Relaxed structures: Mg3NH3

In Mg3NH3, one Mg atom in 12 was replaced by Li, Cu or Cd. All runs used one cell of 28 atoms, in which the atoms and the lattice relaxed.

Li substituting for Mg in Mg3NH3 (Pm-3m), 1 in 12, spin-polarized, relaxed in PBEsol (VASP):
{"group": "I4/mmm", "cell": {"a": 8.361, "c": 8.365}, "sites": [["H", "8f", 0.25, 0.25, 0.25], ["H", "8i", 0, 0.2568, 0], ["H", "8j", 0, 0.2494, 0.5], ["Li", "2a", 0, 0, 0], ["Mg", "2b", 0, 0, 0.5], ["Mg", "4c", 0, 0.5, 0], ["Mg", "16n", 0, 0.2484, 0.2432], ["N", "4d", 0, 0.5, 0.25], ["N", "4e", 0, 0, 0.2508]]}

Cu substituting for Mg in Mg3NH3 (Pm-3m), 1 in 12, spin-polarized, relaxed in PBEsol (VASP):
{"group": "I4/mmm", "cell": {"a": 8.358, "c": 8.274}, "sites": [["Cu", "2b", 0, 0, 0.5], ["H", "8f", 0.25, 0.25, 0.25], ["H", "8i", 0, 0.2471, 0], ["H", "8j", 0, 0.2428, 0.5], ["Mg", "2a", 0, 0, 0], ["Mg", "4c", 0, 0.5, 0], ["Mg", "16n", 0, 0.2489, 0.2553], ["N", "4d", 0, 0.5, 0.25], ["N", "4e", 0, 0, 0.255]]}

Cd substituting for Mg in Mg3NH3 (Pm-3m), 1 in 12, relaxed in PBEsol (VASP):
{"group": "I4/mmm", "cell": {"a": 8.386, "c": 8.548}, "sites": [["Cd", "2a", 0, 0, 0], ["H", "8f", 0.25, 0.25, 0.25], ["H", "8i", 0, 0.2566, 0], ["H", "8j", 0, 0.2512, 0.5], ["Mg", "2b", 0, 0, 0.5], ["Mg", "4c", 0, 0.5, 0], ["Mg", "16n", 0, 0.2509, 0.2526], ["N", "4d", 0, 0.5, 0.25], ["N", "4e", 0, 0, 0.2612]]}
